Relaxed structures: Re2C

The amount of Ag in Re2C was varied, by putting it in place of one Re atom in cells of 24 and 6 atoms. In each cell the atoms and the lattice relaxed.

Ag substituting for Re in Re2C (P63/mmc), 6.25% Ag, relaxed in r2SCAN (VASP):
{"group": "P3m1", "cell": {"a": 5.716, "c": 9.908}, "sites": [["Ag", "1a", 0, 0, 0.6031], ["C", "1a", 0, 0, 0.2433], ["C", "1c", "2/3", "1/3", 0.7436], ["C", "3d", 0.0021, 0.501, 0.2508], ["C", "3d", 0.1731, 0.3462, 0.7594], ["Re", "1a", 0, 0, 0.8888], ["Re", "1c", "2/3", "1/3", 0.1117], ["Re", "1c", "2/3", "1/3", 0.3967], ["Re", "3d", 0.0048, 0.5024, 0.6082], ["Re", "3d", 0.1649, 0.3298, 0.3869], ["Re", "3d", 0.168, 0.336, 0.1064], ["Re", "3d", 0.501, 0.002, 0.8925]]}

Ag substituting for Re in Re2C (P63/mmc), 6.25% Ag, relaxed in PBEsol (GPAW):
{"group": "P3m1", "cell": {"a": 5.68, "c": 9.869}, "sites": [["Ag", "1a", 0, 0, 0.6029], ["C", "1a", 0, 0, 0.2443], ["C", "1c", "2/3", "1/3", 0.7446], ["C", "3d", 0.002, 0.501, 0.2505], ["C", "3d", 0.1732, 0.3465, 0.7588], ["Re", "1a", 0, 0, 0.8883], ["Re", "1c", "2/3", "1/3", 0.1118], ["Re", "1c", "2/3", "1/3", 0.3959], ["Re", "3d", 0.0044, 0.5022, 0.6087], ["Re", "3d", 0.1653, 0.3305, 0.3869], ["Re", "3d", 0.1677, 0.3354, 0.1069], ["Re", "3d", 0.5008, 0.0017, 0.8922]]}

Ag substituting for Re in Re2C (P63/mmc), 25% Ag, relaxed in r2SCAN (VASP) (doubtful):
6
Lattice="2.865 0 0 -1.4325 2.4812 0 0 0 10.3057" pbc="T T T"
Re 1.433 0.827 1.077
C 0 1.654 2.523
Re 1.433 0.827 3.853
Ag 0 1.654 6.254
C 1.433 0.827 8.006
Re 0 1.654 9.205

Ag substituting for Re in Re2C (P63/mmc), 25% Ag, relaxed in PBEsol (GPAW):
6
Lattice="2.8468 0 0 -1.4234 2.4654 0 0 0 10.2055" pbc="T T T"
Re 1.423 0.822 1.073
C 0 1.644 2.506
Re 1.423 0.822 3.831
Ag 0 1.644 6.204
C 1.423 0.822 7.899
Re 0 1.644 9.104

Ag substituting for Re in Re2C (P63/mmc), 25% Ag, relaxed in PBE (VASP):
6
Lattice="2.8768 0 0 -1.4384 2.4914 0 0 0 10.3491" pbc="T T T"
Re 1.438 0.83 1.086
C 0 1.661 2.533
Re 1.438 0.83 3.866
Ag 0 1.661 6.285
C 1.438 0.83 8.036
Re 0 1.661 9.242
